Relaxed structures: Cs2SnI6

Films of Cs2SnI6 with (111) faces were cut to different thicknesses. Each has the bulk's composition, and bare surfaces. The in-plane lattice was held at the bulk's, and all atoms relaxed.

The (111) surface of Cs2SnI6 (Fm-3m), 6.7 Å film, relaxed in PBEsol (VASP):
9
Lattice="8.1715 0 0 -4.0858 7.0767 0 0 0 16.3359" pbc="T T F"
I 4.086 0.015 6.508
I 2.056 3.531 6.508
I 6.116 3.531 6.508
Cs 0 0 6.767
Sn 4.086 2.359 8.168
Cs 0 4.718 9.569
I 2.056 1.187 9.828
I 6.116 1.187 9.828
I 4.086 4.703 9.828

The (111) surface of Cs2SnI6 (Fm-3m), 13.3 Å film, relaxed in PBEsol (VASP):
18
Lattice="8.1715 0 0 -4.0858 7.0767 0 0 0 23.0078" pbc="T T F"
I -2.035 3.543 6.514
I 2.035 3.543 6.514
I 0 7.067 6.514
Cs 0 0 6.782
Sn 4.086 2.359 8.114
I 2.079 1.2 9.829
I 6.093 1.2 9.829
Cs 0 4.718 9.816
I 4.086 4.677 9.829
I 0 2.4 13.179
Cs 4.086 2.359 13.192
I -2.007 5.877 13.179
I 2.007 5.877 13.179
Sn 0 4.718 14.894
Cs 0 0 16.226
I 4.086 0.01 16.494
I 2.051 3.534 16.494
I 6.12 3.534 16.494

The (111) surface of Cs2SnI6 (Fm-3m), 20.0 Å film, relaxed in PBEsol (VASP):
27
Lattice="8.1715 0 0 -4.0858 7.0767 0 0 0 29.6797" pbc="T T F"
I -2.034 3.544 6.51
I 2.034 3.544 6.51
I 0 7.066 6.51
Cs 0 0 6.778
Sn 4.086 2.359 8.107
I 2.079 1.201 9.825
I 6.092 1.201 9.825
Cs 0 4.718 9.82
I 4.086 4.676 9.825
I 0 2.377 13.183
Cs 4.086 2.359 13.181
I -2.027 5.888 13.183
I 2.027 5.888 13.183
Sn 0 4.718 14.84
Cs 0 0 16.499
I -2.027 3.547 16.497
I 2.027 3.547 16.497
I 0 7.059 16.497
I 2.006 1.158 19.855
I 6.165 1.158 19.855
Cs 0 4.718 19.86
I 4.086 4.76 19.855
Sn 0 0 21.572
Cs 4.086 2.359 22.901
I 0 2.37 23.17
I -2.034 5.892 23.17
I 2.034 5.892 23.17
